Relaxed structures: NbPd14Ag

In NbPd14Ag, one Pd atom in 28 (site 1 of 5) was replaced by Fe, Zn or Pt. All runs used one cell of 32 atoms, in which the atoms and the lattice relaxed.

NbPd14Ag (P4/mmm), relaxed in r2SCAN:
{"group": "P4/mmm", "cell": {"a": 5.61, "c": 7.709}, "sites": [["Ag", "1c", 0.5, 0.5, 0], ["Nb", "1a", 0, 0, 0], ["Pd", "1b", 0, 0, 0.5], ["Pd", "1d", 0.5, 0.5, 0.5], ["Pd", "2e", 0, 0.5, 0.5], ["Pd", "2f", 0, 0.5, 0], ["Pd", "8r", 0.2454, 0.2454, 0.2468]]}

NbPd14Ag (P4/mmm), relaxed in PBEsol:
{"group": "P4/mmm", "cell": {"a": 5.548, "c": 7.686}, "sites": [["Ag", "1c", 0.5, 0.5, 0], ["Nb", "1a", 0, 0, 0], ["Pd", "1b", 0, 0, 0.5], ["Pd", "1d", 0.5, 0.5, 0.5], ["Pd", "2e", 0, 0.5, 0.5], ["Pd", "2f", 0, 0.5, 0], ["Pd", "8r", 0.2462, 0.2462, 0.2477]]}

NbPd14Ag (P4/mmm), relaxed in HSE06:
{"group": "P4/mmm", "cell": {"a": 5.64, "c": 7.635}, "sites": [["Ag", "1c", 0.5, 0.5, 0], ["Nb", "1a", 0, 0, 0], ["Pd", "1b", 0, 0, 0.5], ["Pd", "1d", 0.5, 0.5, 0.5], ["Pd", "2e", 0, 0.5, 0.5], ["Pd", "2f", 0, 0.5, 0], ["Pd", "8r", 0.2439, 0.2439, 0.245]]}

Fe substituting for Pd (site 1 of 5) in NbPd14Ag (P4/mmm), 1 in 28, spin-polarized, relaxed in r2SCAN:
{"group": "I4/mmm", "cell": {"a": 7.921, "c": 15.399}, "sites": [["Ag", "4d", 0, 0.5, 0.25], ["Fe", "2a", 0, 0, 0], ["Nb", "4e", 0, 0, 0.2514], ["Pd", "2b", 0, 0, 0.5], ["Pd", "4c", 0, 0.5, 0], ["Pd", "8f", 0.25, 0.25, 0.25], ["Pd", "8h", 0.2463, 0.2463, 0], ["Pd", "16n", 0, 0.2434, 0.1252], ["Pd", "16n", 0, 0.2463, 0.3743]]}

Fe substituting for Pd (site 1 of 5) in NbPd14Ag (P4/mmm), 1 in 28, spin-polarized, relaxed in PBEsol:
{"group": "I4/mmm", "cell": {"a": 7.834, "c": 15.349}, "sites": [["Ag", "4d", 0, 0.5, 0.25], ["Fe", "2a", 0, 0, 0], ["Nb", "4e", 0, 0, 0.251], ["Pd", "2b", 0, 0, 0.5], ["Pd", "4c", 0, 0.5, 0], ["Pd", "8f", 0.25, 0.25, 0.25], ["Pd", "8h", 0.2465, 0.2465, 0], ["Pd", "16n", 0, 0.2442, 0.1249], ["Pd", "16n", 0, 0.247, 0.3747]]}

Fe substituting for Pd (site 1 of 5) in NbPd14Ag (P4/mmm), 1 in 28, spin-polarized, relaxed in HSE06:
{"group": "I4/mmm", "cell": {"a": 7.963, "c": 15.263}, "sites": [["Ag", "4d", 0, 0.5, 0.25], ["Fe", "2a", 0, 0, 0], ["Nb", "4e", 0, 0, 0.2525], ["Pd", "2b", 0, 0, 0.5], ["Pd", "4c", 0, 0.5, 0], ["Pd", "8f", 0.25, 0.25, 0.25], ["Pd", "8h", 0.2463, 0.2463, 0], ["Pd", "16n", 0, 0.242, 0.1259], ["Pd", "16n", 0, 0.245, 0.3735]]}

Zn substituting for Pd (site 1 of 5) in NbPd14Ag (P4/mmm), 1 in 28, relaxed in r2SCAN:
{"group": "I4/mmm", "cell": {"a": 7.929, "c": 15.381}, "sites": [["Ag", "4d", 0, 0.5, 0.25], ["Nb", "4e", 0, 0, 0.251], ["Pd", "2b", 0, 0, 0.5], ["Pd", "4c", 0, 0.5, 0], ["Pd", "8f", 0.25, 0.25, 0.25], ["Pd", "8h", 0.2475, 0.2475, 0], ["Pd", "16n", 0, 0.244, 0.1255], ["Pd", "16n", 0, 0.246, 0.3741], ["Zn", "2a", 0, 0, 0]]}

Zn substituting for Pd (site 1 of 5) in NbPd14Ag (P4/mmm), 1 in 28, relaxed in PBEsol:
{"group": "I4/mmm", "cell": {"a": 7.838, "c": 15.356}, "sites": [["Ag", "4d", 0, 0.5, 0.25], ["Nb", "4e", 0, 0, 0.2505], ["Pd", "2b", 0, 0, 0.5], ["Pd", "4c", 0, 0.5, 0], ["Pd", "8f", 0.25, 0.25, 0.25], ["Pd", "8h", 0.2478, 0.2478, 0], ["Pd", "16n", 0, 0.2453, 0.1253], ["Pd", "16n", 0, 0.2468, 0.3745], ["Zn", "2a", 0, 0, 0]]}

Zn substituting for Pd (site 1 of 5) in NbPd14Ag (P4/mmm), 1 in 28, relaxed in HSE06:
{"group": "I4/mmm", "cell": {"a": 7.98, "c": 15.224}, "sites": [["Ag", "4d", 0, 0.5, 0.25], ["Nb", "4e", 0, 0, 0.252], ["Pd", "2b", 0, 0, 0.5], ["Pd", "4c", 0, 0.5, 0], ["Pd", "8f", 0.25, 0.25, 0.25], ["Pd", "8h", 0.2478, 0.2478, 0], ["Pd", "16n", 0, 0.2424, 0.1263], ["Pd", "16n", 0, 0.2443, 0.3732], ["Zn", "2a", 0, 0, 0]]}

Pt substituting for Pd (site 1 of 5) in NbPd14Ag (P4/mmm), 1 in 28, relaxed in r2SCAN:
{"group": "I4/mmm", "cell": {"a": 7.929, "c": 15.442}, "sites": [["Ag", "4d", 0, 0.5, 0.25], ["Nb", "4e", 0, 0, 0.251], ["Pd", "2b", 0, 0, 0.5], ["Pd", "4c", 0, 0.5, 0], ["Pd", "8f", 0.25, 0.25, 0.25], ["Pd", "8h", 0.2493, 0.2493, 0], ["Pd", "16n", 0, 0.245, 0.1266], ["Pd", "16n", 0, 0.2454, 0.3733], ["Pt", "2a", 0, 0, 0]]}

Pt substituting for Pd (site 1 of 5) in NbPd14Ag (P4/mmm), 1 in 28, relaxed in PBEsol:
{"group": "I4/mmm", "cell": {"a": 7.843, "c": 15.395}, "sites": [["Ag", "4d", 0, 0.5, 0.25], ["Nb", "4e", 0, 0, 0.2509], ["Pd", "2b", 0, 0, 0.5], ["Pd", "4c", 0, 0.5, 0], ["Pd", "8f", 0.25, 0.25, 0.25], ["Pd", "8h", 0.2494, 0.2494, 0], ["Pd", "16n", 0, 0.2459, 0.1262], ["Pd", "16n", 0, 0.2462, 0.3738], ["Pt", "2a", 0, 0, 0]]}

Pt substituting for Pd (site 1 of 5) in NbPd14Ag (P4/mmm), 1 in 28, relaxed in HSE06:
{"group": "I4/mmm", "cell": {"a": 7.958, "c": 15.34}, "sites": [["Ag", "4d", 0, 0.5, 0.25], ["Nb", "4e", 0, 0, 0.2514], ["Pd", "2b", 0, 0, 0.5], ["Pd", "4c", 0, 0.5, 0], ["Pd", "8f", 0.25, 0.25, 0.25], ["Pd", "8h", 0.2481, 0.2481, 0], ["Pd", "16n", 0, 0.2436, 0.1276], ["Pd", "16n", 0, 0.244, 0.3727], ["Pt", "2a", 0, 0, 0]]}
